Relaxed structures: Ag2CuSn

Shear strain was applied to Ag2CuSn between [001] and [100]. The strain is the decrease of the right angle between them, in hundredths of a radian. Indices refer to the conventional cell of the ordered crystal (Pmn21). Only the atoms relaxed in the strained cells.

Ag2CuSn (Pmn21), +2.25% shear strain between [001] and [100], relaxed in PBEsol (VASP):
{"group": "Pc", "cell": {"a": 4.623, "b": 4.986, "c": 7.353, "beta": 127.66}, "sites": [["Ag", "2a", 0.4979, 0.3236, 0.9996], ["Ag", "2a", 0.7491, 0.156, 0.7488], ["Cu", "2a", 0.2514, 0.1696, 0.2518], ["Sn", "2a", 0.0015, 0.3255, 0.4998]]}

Ag2CuSn (Pmn21), +4.5% shear strain between [001] and [100], relaxed in PBEsol (VASP):
{"group": "Pc", "cell": {"a": 4.624, "b": 4.986, "c": 7.272, "beta": 126.86}, "sites": [["Ag", "2a", 0.4963, 0.3241, 0.9996], ["Ag", "2a", 0.7494, 0.1553, 0.7488], ["Cu", "2a", 0.2511, 0.1686, 0.2518], ["Sn", "2a", 0.0032, 0.3262, 0.4999]]}

Ag2CuSn (Pmn21), +6.75% shear strain between [001] and [100], relaxed in PBEsol (VASP):
{"group": "Pc", "cell": {"a": 4.626, "b": 4.986, "c": 7.191, "beta": 126.06}, "sites": [["Ag", "2a", 0.4949, 0.3249, 0.9996], ["Ag", "2a", 0.7495, 0.1544, 0.7487], ["Cu", "2a", 0.2507, 0.1671, 0.2517], ["Sn", "2a", 0.0049, 0.3271, 0.4999]]}
